Relaxed structures: RuGa

In RuGa, every Ru atom was replaced by Fe or Ni. Each began in the structure of RuGa, and the atoms and the lattice relaxed within its symmetry.

FeGa (Pm-3m), spin-polarized, relaxed in LDA (GPAW):
{"group": "Pm-3m", "cell": {"a": 2.835}, "sites": [["Fe", "1b", 0.5, 0.5, 0.5], ["Ga", "1a", 0, 0, 0]]}

FeGa (Pm-3m), held on the lattice of RuGa, spin-polarized, relaxed in PBEsol (VASP):
{"group": "Pm-3m", "cell": {"a": 2.991}, "sites": [["Fe", "1b", 0.5, 0.5, 0.5], ["Ga", "1a", 0, 0, 0]]}

FeGa (Pm-3m), held on the lattice of RuGa, spin-polarized, relaxed in LDA (GPAW) (doubtful):
{"group": "Pm-3m", "cell": {"a": 2.97}, "sites": [["Fe", "1b", 0.5, 0.5, 0.5], ["Ga", "1a", 0, 0, 0]]}
